ScNi6Zn (P-6m2)

This crystal was modelled from TiNi6Zn (P-6m2) by replacing Ti by Sc.

How was it computed?
We optimised the atoms and lattice with plane-wave PBEsol in our DFT code, keeping the symmetry. We then ran the hybrid HSE06 (our DFT code) and OFR2 (VASP) on the result. For comparison we relaxed it with the machine-learned potential SevenNet-l3i5.

Computing times, on virtual CPUs of a shared AMD EPYC server
Method | k-points | One run
PBEsol (our DFT code) | 8×8×9 | 73 s on 1 CPU
OFR2 (VASP) | 8×8×9 | not given
r2SCAN (VASP) | 8×8×9 | not given
HSE06 (our DFT code) | 7×7×7 | 74 s on 12 CPUs
HISS (our DFT code) | 7×7×7 | 93 s on 12 CPUs
SevenNet-l3i5 | n/a | under 1 s on 1 CPU
One run is the wall time to compute the 8-atom cell from scratch, at fixed geometry with those k-points, plus any analysis of its bands, orbitals and charges, which differs between methods.

HSE06 tends to make a metal's bands too wide and its moments too large, so a GGA is often nearer to measurement. OFR2 is an orbital-free form of r2SCAN, made for metals, which takes the density's Laplacian in place of the kinetic energy density. The density of states is a broadened average over interpolated bands, and can be 20% or more from the value at the Fermi level itself. The spins were started parallel, and another order may lie lower.

Where are the atoms?
The crystal is hexagonal (P-6m2). Its primitive cell in POSCAR format:
ScNi6Zn
1.0
5.1156 0 0
-2.5578 4.4303 0
0 0 4.0945
Sc Ni Zn
1 6 1
Direct
0 0 0
0.502 0.498 0
0.996 0.498 0
0.502 0.004 0
0.8238 0.1762 0.5
0.3523 0.1762 0.5
0.8238 0.6477 0.5
0.3333 0.6667 0.5

What does the calculation predict?
Property | Method and value
Formation energy (eV/atom) | PBEsol gives −0.218, SevenNet-l3i5 gives −0.264
Spin moment per atom (μB) | PBEsol gives 0.18, HSE06 gives 0.31, OFR2 gives 0.20
Volume per atom (Å³) | PBEsol gives 11.60, SevenNet-l3i5 gives 12.01
Bulk modulus (GPa) | SevenNet-l3i5 gives 168
Density of states at E_F (states/eV per atom) | PBEsol gives 1.00, HSE06 gives 0.32, OFR2 gives 0.90

It has no band gap in PBEsol, and the states at the Fermi level are mainly Ni d. It has none in HSE06 or HISS either. The hybrid HISS in our DFT code disagrees on the spin moment per atom, giving 0.50 μB.

What is known of its stability?
At 0 K, SevenNet-l3i5 finds no imaginary vibration in a supercell of 64 atoms.